Relaxed structures: PbSe2

In PbSe2, one Se atom in 16 was replaced by Cl, Te or Bi. All runs used one cell of 24 atoms, in which the atoms and the lattice relaxed.

PbSe2 (Pa-3), relaxed in r2SCAN:
{"group": "Pa-3", "cell": {"a": 7.227}, "sites": [["Pb", "4a", 0, 0, 0], ["Se", "8c", 0.0946, 0.5946, 0.9054]]}

Cl substituting for Se in PbSe2 (Pa-3), 1 in 16, relaxed in r2SCAN:
{"group": "R3", "cell": {"a": 10.067, "c": 25.606}, "sites": [["Cl", "3a", 0, 0, 0.8309], ["Pb", "3a", 0, 0, 0.4968], ["Pb", "3a", 0, 0, 0.9999], ["Pb", "9b", 0.0019, 0.495, 0.501], ["Pb", "9b", 0.1682, 0.8158, 0.3308], ["Se", "3a", 0, 0, 0.201], ["Se", "3a", 0, 0, 0.2928], ["Se", "3a", 0, 0, 0.6929], ["Se", "9b", 0.0362, 0.7744, 0.0694], ["Se", "9b", 0.0425, 0.7695, 0.5653], ["Se", "9b", 0.0935, 0.3867, 0.5995], ["Se", "9b", 0.1031, 0.3983, 0.0959]]}

Cl substituting for Se in PbSe2 (Pa-3), 1 in 16, relaxed in PBEsol:
{"group": "R3", "cell": {"a": 9.938, "c": 25.323}, "sites": [["Cl", "3a", 0, 0, 0.8316], ["Pb", "3a", 0, 0, 0.4978], ["Pb", "3a", 0, 0, 0.9985], ["Pb", "9b", 0.0017, 0.4952, 0.5002], ["Pb", "9b", 0.1677, 0.8173, 0.3314], ["Se", "3a", 0, 0, 0.2008], ["Se", "3a", 0, 0, 0.2938], ["Se", "3a", 0, 0, 0.6947], ["Se", "9b", 0.0345, 0.7729, 0.0689], ["Se", "9b", 0.0403, 0.768, 0.5654], ["Se", "9b", 0.0927, 0.3883, 0.5992], ["Se", "9b", 0.1032, 0.4002, 0.0958]]}

Te substituting for Se in PbSe2 (Pa-3), 1 in 16, relaxed in r2SCAN:
{"group": "R3", "cell": {"a": 10.337, "c": 24.79}, "sites": [["Pb", "3a", 0, 0, 0.4997], ["Pb", "3a", 0, 0, 0.9994], ["Pb", "9b", 0.1663, 0.8329, 0.3331], ["Pb", "9b", 0.1715, 0.3435, 0.8343], ["Se", "3a", 0, 0, 0.2068], ["Se", "3a", 0, 0, 0.3021], ["Se", "3a", 0, 0, 0.6943], ["Se", "9b", 0.0412, 0.7716, 0.5668], ["Se", "9b", 0.0415, 0.7731, 0.0668], ["Se", "9b", 0.1033, 0.3935, 0.0997], ["Se", "9b", 0.1035, 0.3937, 0.5994], ["Te", "3a", 0, 0, 0.7972]]}

Te substituting for Se in PbSe2 (Pa-3), 1 in 16, relaxed in PBEsol:
{"group": "R3", "cell": {"a": 10.241, "c": 24.363}, "sites": [["Pb", "3a", 0, 0, 0.4995], ["Pb", "3a", 0, 0, 0.9992], ["Pb", "9b", 0.1666, 0.8332, 0.3332], ["Pb", "9b", 0.1716, 0.8277, 0.8343], ["Se", "3a", 0, 0, 0.2068], ["Se", "3a", 0, 0, 0.3039], ["Se", "3a", 0, 0, 0.6936], ["Se", "9b", 0.0401, 0.771, 0.5662], ["Se", "9b", 0.0411, 0.7724, 0.0662], ["Se", "9b", 0.1028, 0.3946, 0.1001], ["Se", "9b", 0.1036, 0.3952, 0.5996], ["Te", "3a", 0, 0, 0.7983]]}

Bi substituting for Se in PbSe2 (Pa-3), 1 in 16, relaxed in r2SCAN:
{"group": "R3", "cell": {"a": 10.268, "c": 25.0}, "sites": [["Bi", "3a", 0, 0, 0.8026], ["Pb", "3a", 0, 0, 0.4997], ["Pb", "3a", 0, 0, 0.9983], ["Pb", "9b", 0.1683, 0.83, 0.333], ["Pb", "9b", 0.1711, 0.3431, 0.833], ["Se", "3a", 0, 0, 0.2105], ["Se", "3a", 0, 0, 0.3042], ["Se", "3a", 0, 0, 0.6959], ["Se", "9b", 0.0401, 0.7692, 0.5667], ["Se", "9b", 0.0402, 0.7729, 0.0664], ["Se", "9b", 0.1009, 0.3924, 0.5982], ["Se", "9b", 0.1017, 0.3923, 0.0989]]}

Bi substituting for Se in PbSe2 (Pa-3), 1 in 16, relaxed in PBEsol:
{"group": "R3", "cell": {"a": 10.151, "c": 24.666}, "sites": [["Bi", "3a", 0, 0, 0.8034], ["Pb", "3a", 0, 0, 0.4996], ["Pb", "3a", 0, 0, 0.9976], ["Pb", "9b", 0.1685, 0.8307, 0.3333], ["Pb", "9b", 0.1718, 0.827, 0.833], ["Se", "3a", 0, 0, 0.2109], ["Se", "3a", 0, 0, 0.3061], ["Se", "3a", 0, 0, 0.6955], ["Se", "9b", 0.0383, 0.7682, 0.5664], ["Se", "9b", 0.0395, 0.7721, 0.0658], ["Se", "9b", 0.1005, 0.3938, 0.5979], ["Se", "9b", 0.1006, 0.3933, 0.0992]]}
